Crystal record: NaNS2 (Imm2)

NaNS2 was derived from NaNO2 (Imm2) by replacing O by S.

Method
Structure relaxed by PBE in the program VASP. Also run on that structure: the hybrid HSE06@PBE (GPAW) and rSCAN (VASP). Relaxed separately: the machine-learned potential MACE-MPA-0.

Computing times, on virtual CPUs of a shared server
Method | k-points | One run
PBE (VASP) | 12×12×12 | not given
rSCAN (VASP) | 12×12×12 | not given
HSE06@PBE (GPAW) | 7×7×7 | 5.4 min on 8 CPUs
MACE-MPA-0 | n/a | under 1 s on 1 CPU
One run is the wall time to compute the 4-atom cell from scratch, at fixed geometry with those k-points, plus any analysis of its bands, orbitals and charges, which differs between methods.

The cell's proportions changed by 35% as it relaxed. A machine-learned potential finds that this structure, once disturbed, distorts and gains at least 86 meV per atom. The formation energy's elemental references include the S8 molecule.

Structure
data_NaNS2
_symmetry_space_group_name_H-M 'Imm2'
_symmetry_Int_Tables_number 44
_cell_length_a 5.071
_cell_length_b 6.85
_cell_length_c 5.797
_cell_angle_alpha 90
_cell_angle_beta 90
_cell_angle_gamma 90
loop_
_atom_site_label
_atom_site_fract_x
_atom_site_fract_y
_atom_site_fract_z
N1 0 0 0.1422
S1 0 0.2075 0.0011
Na1 0 0 0.5668

Properties
Band gap (eV): PBE gives 0.48, HSE06@PBE gives 1.46, rSCAN gives 0.60
Formation energy (eV/atom): PBE gives 0.031, MACE-MPA-0 gives −0.033
Volume per atom (Å³): PBE gives 25.17, MACE-MPA-0 gives 23.02
Harmonic-mean electron mass (m_e): PBE gives 1.711, rSCAN gives 1.626
Harmonic-mean hole mass (m_e): PBE gives 2.61, rSCAN gives 2.53

In PBE the gap is indirect; the valence edge is mainly S p; the conduction edge is mainly S p and N p.

Stability
At 0 K, MACE-MPA-0 finds it unstable against strain. In PBE it is unstable against its elements.